Relaxed structures: Sc3HfCo4

One point defect at a time was put into Sc3HfCo4: Sc vacancy (8-fold site); Sc-on-Hf antisite. The perfect cell has 32 atoms. Its lattice was held, and the atoms relaxed.

Sc3HfCo4 (Pmmm), spin-polarized, relaxed in r2SCAN:
{"group": "Pmmm", "cell": {"a": 3.139, "b": 4.446, "c": 8.903}, "sites": [["Co", "1f", 0.5, 0.5, 0], ["Co", "1h", 0.5, 0.5, 0.5], ["Co", "2s", 0.5, 0, 0.2561], ["Hf", "1c", 0, 0, 0.5], ["Sc", "1a", 0, 0, 0], ["Sc", "2r", 0, 0.5, 0.2473]]}

A neutral Sc vacancy (8-fold site) in Sc3HfCo4 (Pmmm), 32-atom cell, spin-polarized, relaxed in r2SCAN:
{"group": "Fmm2", "cell": {"a": 8.892, "b": 12.557, "c": 17.805}, "sites": [["Co", "8c", 0, 0.1249, 0.4984], ["Co", "8c", 0, 0.1255, 0.2521], ["Co", "8c", 0, 0.1273, 0.7451], ["Co", "8c", 0, 0.1275, 0.0045], ["Co", "16e", 0.2397, 0.13, 0.3782], ["Co", "16e", 0.25, 0.1228, 0.6215], ["Hf", "8b", 0.25, 0.25, 0.0003], ["Hf", "8d", 0.2389, 0, 0.9949], ["Sc", "4a", 0, 0, 0.1302], ["Sc", "4a", 0, 0, 0.3742], ["Sc", "4a", 0, 0, 0.6222], ["Sc", "8b", 0.25, 0.25, 0.2491], ["Sc", "8c", 0, 0.237, 0.8739], ["Sc", "8c", 0, 0.2499, 0.1261], ["Sc", "8d", 0.2372, 0, 0.7564]]}

A neutral Sc vacancy (8-fold site) in Sc3HfCo4 (Pmmm), 32-atom cell, spin-polarized, relaxed in PBEsol:
{"group": "Fmm2", "cell": {"a": 8.724, "b": 12.387, "c": 17.454}, "sites": [["Co", "8c", 0, 0.1246, 0.4982], ["Co", "8c", 0, 0.1259, 0.2523], ["Co", "8c", 0, 0.1276, 0.7443], ["Co", "8c", 0, 0.1284, 0.0056], ["Co", "16e", 0.2382, 0.1307, 0.3779], ["Co", "16e", 0.25, 0.1224, 0.6214], ["Hf", "8b", 0.25, 0.25, 0.0005], ["Hf", "8d", 0.2355, 0, 0.9934], ["Sc", "4a", 0, 0, 0.1322], ["Sc", "4a", 0, 0, 0.3735], ["Sc", "4a", 0, 0, 0.6212], ["Sc", "8b", 0.25, 0.25, 0.249], ["Sc", "8c", 0, 0.2338, 0.8734], ["Sc", "8c", 0, 0.2499, 0.1266], ["Sc", "8d", 0.2334, 0, 0.7581]]}

A neutral Sc-on-Hf antisite in Sc3HfCo4 (Pmmm), 32-atom cell, spin-polarized, relaxed in r2SCAN:
{"group": "Fmmm", "cell": {"a": 8.892, "b": 12.557, "c": 17.805}, "sites": [["Co", "16k", 0.25, 0.1247, 0.25], ["Co", "16m", 0, 0.1248, 0.1219], ["Co", "16m", 0, 0.1263, 0.3766], ["Co", "16o", 0.2471, 0.1266, 0], ["Hf", "4a", 0, 0, 0], ["Hf", "8h", 0, 0.2489, 0.5], ["Sc", "4b", 0, 0, 0.5], ["Sc", "8c", 0, 0.25, 0.25], ["Sc", "8i", 0, 0, 0.2498], ["Sc", "16j", 0.25, 0.25, 0.1263], ["Sc", "16n", 0.2487, 0, 0.3744]]}

A neutral Sc-on-Hf antisite in Sc3HfCo4 (Pmmm), 32-atom cell, spin-polarized, relaxed in PBEsol:
{"group": "Fmmm", "cell": {"a": 8.724, "b": 12.387, "c": 17.454}, "sites": [["Co", "16k", 0.25, 0.1246, 0.25], ["Co", "16m", 0, 0.1248, 0.1219], ["Co", "16m", 0, 0.1263, 0.3765], ["Co", "16o", 0.2471, 0.1266, 0], ["Hf", "4a", 0, 0, 0], ["Hf", "8h", 0, 0.2486, 0.5], ["Sc", "4b", 0, 0, 0.5], ["Sc", "8c", 0, 0.25, 0.25], ["Sc", "8i", 0, 0, 0.2497], ["Sc", "16j", 0.25, 0.25, 0.1267], ["Sc", "16n", 0.2484, 0, 0.3741]]}
